Relaxed structures: K2MnHgCl6

In K2MnHgCl6, one Cl atom in 18 (site 2 of 3) was replaced by O, Te or I. All runs used one cell of 30 atoms, in which the atoms and the lattice relaxed.

K2MnHgCl6 (P-1), spin-polarized, not the ground state, relaxed in r2SCAN:
{"group": "P-1", "cell": {"a": 7.04, "b": 7.128, "c": 7.198, "alpha": 118.78, "beta": 118.92, "gamma": 90.59}, "sites": [["Cl", "2i", 0.198, 0.6813, 0.0018], ["Cl", "2i", 0.2811, 0.2888, 0.5211], ["Cl", "2i", 0.2962, 0.174, 0.9597], ["Hg", "1a", 0, 0, 0], ["K", "2i", 0.2555, 0.7365, 0.4982], ["Mn", "1e", 0.5, 0.5, 0]]}

I substituting for Cl (site 2 of 3) in K2MnHgCl6 (P-1), 1 in 18, spin-polarized, not the ground state, relaxed in r2SCAN:
30
Lattice="3.6034 -2.1356 -6.0625 -6.8939 3.9969 -6.1545 10.9453 6.3924 -0.0012" pbc="T T T"
K 0.071 3.638 -10.593
Cl 5.99 7.241 -10.138
Mn 3.926 6.198 -9.286
Mn 0.115 -0.114 -9.046
Cl 1.943 5.076 -8.418
K 4.088 2.297 -8.235
Cl -0.443 2.019 -7.96
Cl 9.034 5.33 -8.009
Cl 3.556 8.202 -7.819
K 7.464 8.003 -7.508
Cl 5.37 5.184 -7.127
Cl 12.417 5.331 -7.011
Cl -1.583 5.592 -6.974
Hg 0.316 4.145 -6.272
Hg 7.366 4.052 -6.071
Hg 3.534 -2.011 -6.005
I 2.224 2.521 -5.302
Cl 9.561 3.231 -5.135
Cl 5.928 9.266 -5.132
Cl 0.953 6.337 -4.571
K 4.057 6.592 -4.624
Cl 5.907 2.636 -4.265
Cl 7.692 6.286 -4.315
K 10.944 6.189 -4.204
Cl -1.551 2.97 -4.123
Cl 3.849 -0.195 -3.751
Mn 3.865 2.035 -2.828
Cl 3.685 4.374 -2.172
K 7.248 4.239 -1.76
Cl 1.686 1.536 -1.543

I substituting for Cl (site 2 of 3) in K2MnHgCl6 (P-1), 1 in 18, spin-polarized, not the ground state, relaxed in PBEsol:
30
Lattice="3.571 -2.1128 -5.9601 -6.8561 3.9579 -6.0662 10.8458 6.2832 0.0126" pbc="T T T"
K 0.06 3.605 -10.423
Cl 5.911 7.155 -9.992
Mn 3.895 6.103 -9.106
Mn 10.936 6.178 -8.911
Cl 1.92 5.016 -8.261
K 4.014 2.238 -8.074
Cl 8.952 5.221 -7.853
Cl -0.438 1.981 -7.82
Cl 3.519 8.094 -7.684
K 7.386 7.881 -7.372
Cl 5.286 5.13 -7.065
Cl 12.284 5.246 -6.948
Cl -1.583 5.548 -6.891
Hg 0.308 4.098 -6.159
Hg 7.295 3.984 -5.968
Hg 3.508 -1.988 -5.919
I 2.172 2.432 -5.158
Cl 9.491 3.146 -4.991
Cl 5.876 9.106 -4.989
K 4.001 6.499 -4.559
Cl 0.922 6.254 -4.487
Cl 7.591 6.184 -4.256
Cl 5.825 2.616 -4.201
K 10.791 6.054 -4.172
Cl -1.564 2.927 -4.081
Cl 3.835 -0.184 -3.688
Mn 3.827 2.007 -2.779
Cl 3.613 4.303 -2.138
K 7.201 4.185 -1.711
Cl 1.696 1.492 -1.491

I substituting for Cl (site 2 of 3) in K2MnHgCl6 (P-1), 1 in 18, spin-polarized, not the ground state, relaxed in HSE06 (doubtful: this method may have relaxed the cell to another structure than the given one):
30
Lattice="3.5101 -2.093 -6.4917 -6.8351 3.9925 -6.6878 10.8825 6.5081 0.0441" pbc="T T T"
K 0.094 3.654 -11.273
Cl 4.361 4.263 -11.286
Cl 5.879 7.284 -10.992
Mn 3.717 6.389 -10.239
Mn 11.091 6.337 -9.475
Cl 1.874 5.27 -9.068
K 3.993 2.411 -8.857
Cl 3.496 8.369 -8.746
Cl -0.477 2.06 -8.636
Cl 8.966 5.49 -8.631
K 7.301 8.193 -8.389
Cl -1.647 5.501 -7.47
Cl 5.431 5.318 -7.304
Cl 12.314 5.545 -7.271
Hg 0.291 4.164 -6.882
Hg 7.291 4.22 -6.333
I 2.27 2.8 -5.807
Cl 5.843 9.401 -5.827
Cl 9.379 3.227 -5.697
K 4.006 6.558 -4.705
K 0.194 0 -4.415
Cl 5.833 2.669 -4.409
Cl 7.795 6.355 -4.365
Cl -1.502 2.946 -4.282
Cl 3.735 -0.099 -4.074
Mn 3.844 2.041 -2.957
Cl 3.663 4.372 -2.276
K 7.108 4.296 -1.991
Cl 1.596 1.56 -1.886
Hg 10.807 6.541 -0.057
